Relaxed structures: GeBiSbTe4

One point defect at a time was put into GeBiSbTe4: Sb vacancy; Te-on-Sb antisite; Sb-on-Bi antisite. The perfect cell has 28 atoms. Its lattice was held, and the atoms relaxed.

A neutral Sb-on-Bi antisite in GeBiSbTe4 (R3m), 28-atom cell, relaxed in rev-vdW-DF2 (VASP):
{"group": "R3m", "cell": {"a": 8.631, "c": 41.531}, "sites": [["Bi", "9b", 0.1673, 0.3346, 0.2608], ["Ge", "3a", 0, 0, 0.0711], ["Ge", "9b", 0.0006, 0.5003, 0.0702], ["Sb", "3a", 0, 0, 0.4985], ["Sb", "3a", 0, 0, 0.9294], ["Sb", "9b", 0.167, 0.3341, 0.8291], ["Te", "3a", 0, 0, 0.2095], ["Te", "3a", 0, 0, 0.3691], ["Te", "3a", 0, 0, 0.6373], ["Te", "3a", 0, 0, 0.7876], ["Te", "9b", 0.0058, 0.5029, 0.637], ["Te", "9b", 0.1668, 0.3337, 0.7035], ["Te", "9b", 0.1677, 0.3355, 0.1215], ["Te", "9b", 0.1684, 0.3369, 0.5437]]}
